Computed properties of SrCaSnGeSe4 (P2/m)

SrCaSnGeSe4 was built from SrCaSn2Se4 (P2/m) by replacing 50% of the Sn by Ge in an ordered pattern.

Method
We optimised the atoms and lattice with plane-wave HSE06 in our DFT code, keeping the symmetry. We then ran RPA@r2SCAN (VASP) on the result. For comparison we relaxed it with r2SCAN (our DFT code).

Computing times, on virtual CPUs of a shared AMD EPYC server
Method | k-points | One run
HSE06 (our DFT code) | 4×7×4 | 76 s on 4 CPUs
r2SCAN (our DFT code) | 4×7×4 | 62 s on 1 CPU
LAK (VASP) | 4×7×4 | not given
SCAN+rVV10 (VASP) | 4×7×4 | not given
r2SCAN0 (our DFT code) | 2×4×2 | 95 s on 1 CPU
RPA@r2SCAN (VASP) | n/a | not given
One run is the wall time to compute the 8-atom cell from scratch, at fixed geometry with those k-points, plus any analysis of its bands, orbitals and charges, which differs between methods. Semilocal runs correct the energies, forces and stresses of r2SCAN0 (our DFT code) for a coarse k-mesh, and a single run's time leaves them out. The RPA's time for a cell covers about twenty starts of its program, on the primitive cell and several k-meshes, which count as one run.

A machine-learned potential finds that this structure, once disturbed, distorts and gains at least 10 meV per atom. The RPA's numerical error is about 5 meV per atom in a crystal with a clear gap and 15 in one without, or at times three times that, so it doesn't resolve smaller differences.

Structure
The crystal is monoclinic (P2/m). Its primitive cell in POSCAR format:
SrCaSnGeSe4
1.0
7.3484 0 -0.0002
0 4.2434 0
-2.4462 0 6.9675
Ca Se Sr Ge Sn
1 4 1 1 1
Direct
0.5 0.5 0
0.2451 0 0.7403
0.7549 0 0.2597
0.2512 0.5 0.2572
0.7488 0.5 0.7428
0 0 0
0 0.5 0.5
0.5 0 0.5

Properties
Property | Method and value
Band gap (eV) | HSE06 gives 1.37, r2SCAN gives 1.08
Formation energy (eV/atom) | HSE06 gives −1.165, r2SCAN gives −1.219, RPA@r2SCAN gives −1.187
Volume per atom (Å³) | HSE06 gives 27.16, r2SCAN gives 27.20
Bulk modulus (GPa) | HSE06 gives 51, r2SCAN gives 51

In HSE06 the gap is direct. r2SCAN0 typically makes a semiconductor's gap 0.7 eV too wide. The hybrid r2SCAN0 in our DFT code disagrees on the band gap, giving 2.16 eV. BLYP in the program VASP disagrees on the volume per atom, giving 29.40 Å³.

Stability
At 0 K, PBEsol in our DFT code finds it unstable, with imaginary vibration at the zone centre (down to 42i cm⁻¹).